Computed properties of Fe2O5 (C2/m)

Fe2O5 was built from Ru2O5 (P-1) by replacing Ru by Fe.

The geometry is from PBEsol (our DFT code, 420 eV cutoff) under symmetry constraints. Values from the hybrid HSE06 (our DFT code) and the machine-learned potential PET-OMat-S follow a separate relaxation.

Computing times, on virtual CPUs of a shared AMD EPYC server
Method | k-points | One run
PBEsol (our DFT code) | 11×11×11 | 1.9 min on 1 CPU
r2SCAN (our DFT code) | 11×11×11 | 77 s on 2 CPUs
HSE03 (our DFT code) | 9×9×9 | 2.1 min on 12 CPUs
HSE06 (our DFT code) | 9×9×9 | 77 s on 12 CPUs
PET-OMat-S | n/a | under 1 s on 1 CPU
One run is the wall time to compute the 7-atom cell from scratch, at fixed geometry with those k-points, plus any analysis of its bands, orbitals and charges, which differs between methods.

HSE06 tends to make a metal's bands too wide and its moments too large, so a GGA is often nearer to measurement. Bulk Fe2O5 was computed with parallel spins. At its relaxed geometry under PBEsol, the lower of two antiparallel starts ends about 235 meV per magnetic atom lower, so the moment, gap and stability given are not the ground state's.

Formation energy (eV/atom): PBEsol gives −0.916
Spin moment per atom (μB): PBEsol gives 0.53, HSE06 gives 0.99
Volume per atom (Å³): PBEsol gives 10.24, PET-OMat-S gives 12.07
Bulk modulus (GPa): PBEsol gives 84, PET-OMat-S gives 66

It has no band gap in PBEsol, and the states at the Fermi level are mainly Fe d and O p. It has none in HSE03 or HSE06 either. LDA in the program VASP disagrees on the spin moment per atom, giving 0.20 μB. PBEsol+DMFT in the program w2dynamics has no result, as its moments came out too far above those with which the cell was relaxed.

At 0 K, PBEsol finds no imaginary vibration at the zone centre, though r2SCAN in our DFT code finds it unstable in this magnetic order.

The crystal is monoclinic (C2/m). Its primitive cell in POSCAR format:
Fe2O5
1.0
3.5932 -0.0433 -0.0577
-1.7401 4.5014 0.1864
-1.7372 -0.9318 4.4458
O Fe
5 2
Direct
0 0 0
0.2148 0.5696 0.8599
0.7852 0.4304 0.1401
0.4036 0.2599 0.5473
0.5964 0.7401 0.4527
0.2828 0.3662 0.1994
0.7172 0.6338 0.8006